BaPbTiSnO6 (Aem2)

BaPbTiSnO6 was built from Pb2TiSnO6 (I4mm; itself made from PbTiO3 by substitution) by replacing 50% of the Pb by Ba in an ordered pattern, then rearranging the Ba and Pb atoms into a pattern of space group Aem2.

VASP relaxed the cell in PBE, with PBE PAW potentials (O, Ti_sv, Sn_d, Ba_sv_GW, Pb_d), a 520 eV cutoff, Gaussian smearing of 0.02 eV. That geometry also served for the hybrid HSEsol (VASP). A copy was also relaxed with the machine-learned potential SevenNet-l3i5.

Computing times, on virtual CPUs of a shared server
Method | k-points | One run
PBE (VASP) | 3×3×3 | 7.3 min on 1 CPU
LAK (VASP) | 3×3×3 | 7.6 min on 2 CPUs
HSEsol (VASP) | 2×2×2 | 9.5 min on 8 CPUs
SevenNet-l3i5 | n/a | 1.2 s on 1 CPU
One run is the wall time to compute the 20-atom cell from scratch, at fixed geometry with those k-points, plus any analysis of its bands, orbitals and charges, which differs between methods.

Spin-orbit coupling is left out of the properties listed below, though the crystal holds Pb.

The crystal is orthorhombic (Aem2). Its primitive cell in extended XYZ format, in Å:
20
Lattice="-2.7713 2.7713 4.9658 2.7713 -2.7713 4.9658 5.5376 5.5376 0" pbc="T T T"
O 1.38 1.424 7.43
O 4.148 4.192 2.305
O 4.078 6.934 7.357
O 4.144 1.457 7.357
O 0.034 0.078 4.641
O 2.691 2.735 9.607
O 1.345 1.388 2.464
O 4.114 4.158 7.271
O 6.89 4.122 7.357
O 1.413 4.188 7.357
O 2.8 -2.699 4.96
O 2.696 2.74 4.96
Ti 0.014 0.058 2.891
Ti 2.711 2.755 7.857
Sn 5.49 5.533 7.963
Sn 2.773 2.817 2.997
Ba 2.748 0.021 5.472
Ba -0.023 2.792 5.472
Pb 2.746 5.561 5.791
Pb 5.517 2.789 5.791

At 0 K, SevenNet-l3i5 finds no imaginary vibration in a supercell of 80 atoms.

Method | Band gap (eV) | Formation energy (eV/atom) | Volume per atom (Å³) | Bulk modulus (GPa)
PBE | 2.78 | −2.240 | 15.24 | n/a
HSEsol | 4.05 | n/a | n/a | n/a
SevenNet-l3i5 | n/a | −2.216 | 15.49 | 47

In PBE the gap is nearly direct in this ordered cell; the valence edge is mainly O p.